Relaxed structures: FeF2

In FeF2, every F atom was replaced by Cl or Br. Each began in the structure of FeF2, and the atoms and the lattice relaxed within its symmetry.

FeCl2 (P42/mnm), spin-polarized, not the ground state, relaxed in PBE (VASP):
{"group": "P4_2/mnm", "cell": {"a": 5.939, "c": 3.569}, "sites": [["Cl", "4f", 0.1981, 0.8019, 0.5], ["Fe", "2a", 0, 0, 0]]}

FeBr2 (P42/mnm), spin-polarized, not the ground state, unstable to distortion according to a learned potential, relaxed in PBE (VASP):
{"group": "P4_2/mnm", "cell": {"a": 6.308, "c": 3.826}, "sites": [["Br", "4f", 0.1952, 0.8048, 0.5], ["Fe", "2a", 0, 0, 0]]}
